Relaxed structures: In2Al4N3P3

One point defect at a time was put into In2Al4N3P3: Al vacancy (site 1 of 4); In-on-Al antisite (site 1 of 4). The perfect cell has 24 atoms. Its lattice was held, and the atoms relaxed.

A neutral Al vacancy (site 1 of 4) in In2Al4N3P3 (P1), 24-atom cell, relaxed in r2SCAN (doubtful: the result may have an error that comes from the set-up or the analysis):
23
Lattice="0 7.0412 0 -0.011 3.5206 6.072 9.2959 -1.7603 -0.017" pbc="T T T"
P 5.078 1.726 0.763
P 1.839 3.539 0.846
P 8.001 -0.036 0.948
P 6.39 5.462 0.928
P 7.78 3.746 0.951
P 2.248 6.933 0.951
Al 5.284 1.726 3.152
Al 2.015 3.513 3.201
Al 8.144 3.44 3.349
Al 5.266 5.29 3.277
Al 2.024 7.009 3.269
Al 8.199 7.174 3.332
N 4.198 3.523 3.531
N 7.201 1.767 3.598
N 4.175 6.978 3.573
N 0.982 5.237 3.674
N 0.99 8.836 3.696
N 7.241 5.285 3.966
In 4.328 3.138 5.701
In 0.899 5.087 5.848
Al 7.109 5.332 5.846
In 4.077 7.248 5.772
In 0.684 8.946 5.879

A neutral Al vacancy (site 1 of 4) in In2Al4N3P3 (P1), 24-atom cell, relaxed in PBEsol (doubtful: the result may have an error that comes from the set-up or the analysis):
23
Lattice="0 6.9969 0 -0.0187 3.4984 6.0907 9.2312 -1.7492 -0.0291" pbc="T T T"
P 5.052 1.718 0.771
P 1.814 3.522 0.842
P 7.952 -0.044 0.935
P 6.302 5.431 0.915
P 7.714 3.724 0.952
P 2.258 6.865 0.974
Al 5.235 1.705 3.169
Al 2.009 3.49 3.213
Al 5.215 5.26 3.27
Al 2.009 6.978 3.305
Al 8.137 7.109 3.333
Al 8.098 3.42 3.357
N 4.146 3.5 3.527
N 7.144 1.751 3.605
N 4.133 6.95 3.589
N 0.973 5.206 3.682
N 0.984 8.773 3.699
N 7.192 5.257 3.95
In 4.291 3.143 5.692
Al 7.072 5.297 5.839
In 4.045 7.208 5.795
In 0.901 5.033 5.858
In 0.654 8.903 5.88

A neutral In-on-Al antisite (site 1 of 4) in In2Al4N3P3 (P1), 24-atom cell, relaxed in r2SCAN:
24
Lattice="0 7.0412 0 -0.011 3.5206 6.072 9.2959 -1.7603 -0.017" pbc="T T T"
P 5.329 1.757 0.843
P 8.181 0.136 0.913
P 8.17 3.404 0.895
P 2.124 3.5 0.957
P 5.194 5.307 1.014
P 2.029 7.055 0.953
Al 5.135 1.77 3.192
Al 8.236 3.512 3.244
Al 2.025 3.515 3.258
Al 5.096 5.279 3.304
Al 2.025 7.055 3.257
Al 8.239 7.055 3.259
N 7.202 1.766 3.663
N 4.097 3.506 3.666
N 1.001 5.279 3.659
N 4.095 7.067 3.653
N 0.996 8.808 3.677
N 7.249 5.281 3.839
Al 7.226 5.279 5.735
In 4.092 3.524 5.835
In 0.952 5.305 5.82
In 4.164 7.066 5.814
In 0.973 8.771 5.847
In 7.228 8.82 5.825

A neutral In-on-Al antisite (site 1 of 4) in In2Al4N3P3 (P1), 24-atom cell, relaxed in PBEsol:
24
Lattice="0 6.9969 0 -0.0187 3.4984 6.0907 9.2312 -1.7492 -0.0291" pbc="T T T"
P 5.296 1.744 0.849
P 8.127 0.159 0.916
P 8.1 3.369 0.894
P 2.14 3.466 0.971
P 5.176 5.296 1.021
P 1.994 6.997 0.957
Al 5.091 1.76 3.212
Al 2.005 3.491 3.283
Al 8.173 3.488 3.253
Al 5.06 5.245 3.323
Al 2.008 7.01 3.276
Al 8.174 7.01 3.273
N 7.139 1.755 3.661
N 4.057 3.483 3.669
N 0.986 5.245 3.662
N 4.055 7.024 3.652
N 0.979 8.749 3.684
N 7.18 5.246 3.818
Al 7.159 5.244 5.711
In 4.039 3.507 5.837
In 0.942 5.277 5.822
In 4.154 7.038 5.812
In 7.193 8.773 5.824
In 0.953 8.686 5.854
